Relaxed structures: WMoO6

A uniaxial stress strained WMoO6 along [010]. Positive strain is tensile. Indices refer to the conventional cell of the ordered crystal (Cmm2). On the tetragonal axes of the simpler crystal in which Mo and W aren't told apart, [010] is of the type <110>. The atoms and the rest of the lattice relaxed, so that the only stress is the imposed one.

WMoO6 (Cmm2), +0.5% uniaxial strain along [010], relaxed in PBE (VASP):
{"group": "Cmm2", "cell": {"a": 10.804, "b": 10.88, "c": 3.929}, "sites": [["Mo", "4d", 0.2273, 0.5, 0.0631], ["O", "4d", 0.2438, 0.5, 0.5033], ["O", "4e", 0, 0.2451, 0.4908], ["O", "8f", 0.1219, 0.3743, 0.005], ["O", "8f", 0.1276, 0.1222, 0.9933], ["W", "4e", 0, 0.2284, 0.9462]]}

WMoO6 (Cmm2), +1% uniaxial strain along [010], relaxed in PBE (VASP):
{"group": "Cmm2", "cell": {"a": 10.8, "b": 10.935, "c": 3.917}, "sites": [["Mo", "4d", 0.2268, 0.5, 0.061], ["O", "4d", 0.2445, 0.5, 0.503], ["O", "4e", 0, 0.2459, 0.491], ["O", "8f", 0.122, 0.3747, 0.0048], ["O", "8f", 0.1274, 0.1225, 0.9932], ["W", "4e", 0, 0.2282, 0.9489]]}

WMoO6 (Cmm2), +1.5% uniaxial strain along [010], relaxed in PBE (VASP) (doubtful):
{"group": "Cmm2", "cell": {"a": 10.803, "b": 10.989, "c": 3.902}, "sites": [["Mo", "4d", 0.2265, 0.5, 0.0587], ["O", "4d", 0.2454, 0.5, 0.5029], ["O", "4e", 0, 0.2468, 0.4911], ["O", "8f", 0.1221, 0.3752, 0.0045], ["O", "8f", 0.1272, 0.1229, 0.9932], ["W", "4e", 0, 0.228, 0.9519]]}

WMoO6 (Cmm2), +1.5% uniaxial strain along [010], other dimensions held, relaxed in PBE (VASP):
{"group": "Cmm2", "cell": {"a": 10.804, "b": 10.989, "c": 3.945}, "sites": [["Mo", "4d", 0.2266, 0.5, 0.0621], ["O", "4d", 0.2441, 0.5, 0.5007], ["O", "4e", 0, 0.2455, 0.4933], ["O", "8f", 0.122, 0.3751, 0.0052], ["O", "8f", 0.1273, 0.1229, 0.9932], ["W", "4e", 0, 0.2281, 0.947]]}
